Relaxed structures: SnSb2S2Te2

Biaxial strain was applied to a sheet of SnSb2S2Te2 in its plane. Positive strain is tensile. Only the atoms relaxed in the strained cells.

A sheet of SnSb2S2Te2, unstable to distortion according to a learned potential, relaxed in PBEsol (VASP):
7
Lattice="4.1163 0 0 -2.0581 3.5648 0 0 0 23.2874" pbc="T T F"
Te 0 0 6.633
Sn 0 2.377 8.304
S 2.058 1.188 10.313
Sb 0 0 11.669
S 0 2.377 13.282
Sb 2.058 1.188 14.935
Te 0 0 16.686

A sheet of SnSb2S2Te2, -1% biaxial strain in its plane, relaxed in PBEsol (VASP):
7
Lattice="4.0751 0 0 -2.0376 3.5292 0 0 0 23.2874" pbc="T T F"
Te 0 0 6.562
Sn 0 2.353 8.251
S 2.038 1.176 10.293
Sb 0 0 11.673
S 0 2.353 13.307
Sb 2.038 1.176 14.983
Te 0 0 16.753

A sheet of SnSb2S2Te2, -0.5% biaxial strain in its plane, relaxed in PBEsol (VASP):
7
Lattice="4.0957 0 0 -2.0478 3.547 0 0 0 23.2874" pbc="T T F"
Te 0 0 6.597
Sn 0 2.365 8.277
S 2.048 1.182 10.302
Sb 0 0 11.671
S 0 2.365 13.295
Sb 2.048 1.182 14.959
Te 0 0 16.72

A sheet of SnSb2S2Te2, +0.5% biaxial strain in its plane, relaxed in PBEsol (VASP):
7
Lattice="4.1369 0 0 -2.0684 3.5826 0 0 0 23.2874" pbc="T T F"
Te 0 0 6.674
Sn 0 2.388 8.337
S 2.068 1.194 10.323
Sb 0 0 11.666
S 0 2.388 13.267
Sb 2.068 1.194 14.907
Te 0 0 16.649

A sheet of SnSb2S2Te2, +1% biaxial strain in its plane, relaxed in PBEsol (VASP):
7
Lattice="4.1574 0 0 -2.0787 3.6004 0 0 0 23.2874" pbc="T T F"
Te 0 0 6.706
Sn 0 2.4 8.361
S 2.079 1.2 10.334
Sb 0 0 11.665
S 0 2.4 13.256
Sb 2.079 1.2 14.883
Te 0 0 16.617
